Relaxed structures: Pt3In2

Shear strain was applied to Pt3In2 between [0001] and [11-20]. The strain is the decrease of the right angle between them, in hundredths of a radian. Only the atoms relaxed in the strained cells.

Pt3In2 (P63/mmc), +1.8% shear strain between [0001] and [11-20], relaxed in r2SCAN (VASP):
{"group": "C2/c", "cell": {"a": 5.617, "b": 9.728, "c": 13.861, "beta": 91.03}, "sites": [["In", "4e", 0, 0.0001, 0.75], ["In", "4e", 0, 0.3334, 0.75], ["In", "8f", 0.001, 0.3332, 0.0821], ["Pt", "8f", 0.0007, 0.1658, 0.5906], ["Pt", "8f", 0.2479, 0.0823, 0.0905], ["Pt", "8f", 0.2492, 0.0832, 0.4094]]}

Pt3In2 (P63/mmc), +1.8% shear strain between [0001] and [11-20], relaxed in PBEsol (VASP):
{"group": "C2/c", "cell": {"a": 5.582, "b": 9.668, "c": 13.732, "beta": 91.03}, "sites": [["In", "4e", 0, 0.0001, 0.75], ["In", "4e", 0, 0.3334, 0.75], ["In", "8f", 0.0013, 0.3332, 0.0849], ["Pt", "8f", 0.0009, 0.166, 0.5891], ["Pt", "8f", 0.2484, 0.0824, 0.089], ["Pt", "8f", 0.2493, 0.0833, 0.411]]}

Pt3In2 (P63/mmc), +3.6% shear strain between [0001] and [11-20], relaxed in r2SCAN (VASP):
{"group": "C2/c", "cell": {"a": 5.617, "b": 9.728, "c": 13.863, "beta": 92.06}, "sites": [["In", "4e", 0, 0.0005, 0.75], ["In", "4e", 0, 0.3337, 0.75], ["In", "8f", 0.002, 0.3329, 0.0823], ["Pt", "8f", 0.0013, 0.1661, 0.5907], ["Pt", "8f", 0.2472, 0.0816, 0.0904], ["Pt", "8f", 0.2498, 0.0833, 0.4094]]}

Pt3In2 (P63/mmc), +3.6% shear strain between [0001] and [11-20], relaxed in PBEsol (VASP):
{"group": "C2/c", "cell": {"a": 5.583, "b": 9.668, "c": 13.734, "beta": 92.06}, "sites": [["In", "4e", 0, 0.0004, 0.75], ["In", "4e", 0, 0.3337, 0.75], ["In", "8f", 0.0024, 0.3329, 0.0851], ["Pt", "8f", 0.0017, 0.1663, 0.5892], ["Pt", "8f", 0.2479, 0.0817, 0.0889], ["Pt", "8f", 0.2498, 0.0834, 0.4111]]}

Pt3In2 (P63/mmc), +5.4% shear strain between [0001] and [11-20], relaxed in r2SCAN (VASP):
{"group": "C2/c", "cell": {"a": 5.619, "b": 9.728, "c": 13.865, "beta": 93.09}, "sites": [["In", "4e", 0, 0.0011, 0.75], ["In", "4e", 0, 0.3342, 0.75], ["In", "8f", 0.0027, 0.3324, 0.0825], ["Pt", "8f", 0.0017, 0.1666, 0.591], ["Pt", "8f", 0.2464, 0.0807, 0.0902], ["Pt", "8f", 0.2494, 0.4167, 0.5905]]}

Pt3In2 (P63/mmc), +5.4% shear strain between [0001] and [11-20], relaxed in PBEsol (VASP):
{"group": "C2/c", "cell": {"a": 5.584, "b": 9.668, "c": 13.736, "beta": 93.09}, "sites": [["In", "4e", 0, 0.0009, 0.75], ["In", "4e", 0, 0.334, 0.75], ["In", "8f", 0.0036, 0.3325, 0.0854], ["Pt", "8f", 0.0024, 0.1667, 0.5894], ["Pt", "8f", 0.2474, 0.0809, 0.0888], ["Pt", "8f", 0.2497, 0.4166, 0.5887]]}
